Relaxed structures: Hf2VS6

Biaxial strain was applied to Hf2VS6 in the (0001) plane. Positive strain is tensile. The atoms and the rest of the lattice relaxed, so that the only stress is the imposed one.

Hf2VS6 (R-3), -3% biaxial strain in the (0001) plane, spin-polarized, relaxed in rev-vdW-DF2 (VASP):
{"group": "R-3", "cell": {"a": 5.881, "c": 17.444}, "sites": [["Hf", "6c", 0, 0, 0.333], ["S", "18f", 0.0008, 0.3181, 0.0857], ["V", "3a", 0, 0, 0]]}

Hf2VS6 (R-3), -1.5% biaxial strain in the (0001) plane, spin-polarized, relaxed in rev-vdW-DF2 (VASP):
{"group": "R-3", "cell": {"a": 5.972, "c": 17.315}, "sites": [["Hf", "6c", 0, 0, 0.333], ["S", "18f", 0.0007, 0.3181, 0.085], ["V", "3a", 0, 0, 0]]}

Hf2VS6 (R-3), +1.5% biaxial strain in the (0001) plane, spin-polarized, relaxed in rev-vdW-DF2 (VASP):
{"group": "R-3", "cell": {"a": 6.154, "c": 17.045}, "sites": [["Hf", "6c", 0, 0, 0.333], ["S", "18f", 0.0007, 0.3184, 0.0835], ["V", "3a", 0, 0, 0]]}

Hf2VS6 (R-3), +3% biaxial strain in the (0001) plane, spin-polarized, relaxed in rev-vdW-DF2 (VASP):
{"group": "R-3", "cell": {"a": 6.245, "c": 16.89}, "sites": [["Hf", "6c", 0, 0, 0.333], ["S", "18f", 0.0007, 0.682, 0.0828], ["V", "3a", 0, 0, 0]]}

Hf2VS6 (R-3), +3% biaxial strain in the (0001) plane, other dimensions held, spin-polarized, relaxed in rev-vdW-DF2 (VASP):
{"group": "R-3", "cell": {"a": 6.245, "c": 17.185}, "sites": [["Hf", "6c", 0, 0, 0.333], ["S", "18f", 0.0006, 0.682, 0.0815], ["V", "3a", 0, 0, 0]]}
